Relaxed structures: Si5GeSn4

In Si5GeSn4, every Si atom was replaced by Hf, Ta or Pb. Each began in the structure of Si5GeSn4, and the atoms and the lattice relaxed within its symmetry.

Si5GeSn4 (R3m), relaxed in LDA (SIESTA):
{"group": "R3m", "cell": {"a": 4.17, "c": 50.908}, "sites": [["Ge", "3a", 0, 0, 0.2981], ["Si", "3a", 0, 0, 0.1022], ["Si", "3a", 0, 0, 0.1481], ["Si", "3a", 0, 0, 0.3454], ["Si", "3a", 0, 0, 0.9049], ["Si", "3a", 0, 0, 0.9509], ["Sn", "3a", 0, 0, 0.499], ["Sn", "3a", 0, 0, 0.5541], ["Sn", "3a", 0, 0, 0.6962], ["Sn", "3a", 0, 0, 0.7513]]}

Pb5GeSn4 (R3m), relaxed in PBEsol (VASP):
{"group": "R3m", "cell": {"a": 4.693, "c": 57.856}, "sites": [["Ge", "3a", 0, 0, 0.3004], ["Pb", "3a", 0, 0, 0.0988], ["Pb", "3a", 0, 0, 0.1504], ["Pb", "3a", 0, 0, 0.3477], ["Pb", "3a", 0, 0, 0.9013], ["Pb", "3a", 0, 0, 0.9532], ["Sn", "3a", 0, 0, 0.5013], ["Sn", "3a", 0, 0, 0.5502], ["Sn", "3a", 0, 0, 0.699], ["Sn", "3a", 0, 0, 0.7477]]}

Pb5GeSn4 (R3m), relaxed in LDA (SIESTA):
{"group": "R3m", "cell": {"a": 4.67, "c": 57.451}, "sites": [["Ge", "3a", 0, 0, 0.3002], ["Pb", "3a", 0, 0, 0.0988], ["Pb", "3a", 0, 0, 0.1504], ["Pb", "3a", 0, 0, 0.3477], ["Pb", "3a", 0, 0, 0.9013], ["Pb", "3a", 0, 0, 0.9532], ["Sn", "3a", 0, 0, 0.5013], ["Sn", "3a", 0, 0, 0.5502], ["Sn", "3a", 0, 0, 0.699], ["Sn", "3a", 0, 0, 0.7479]]}
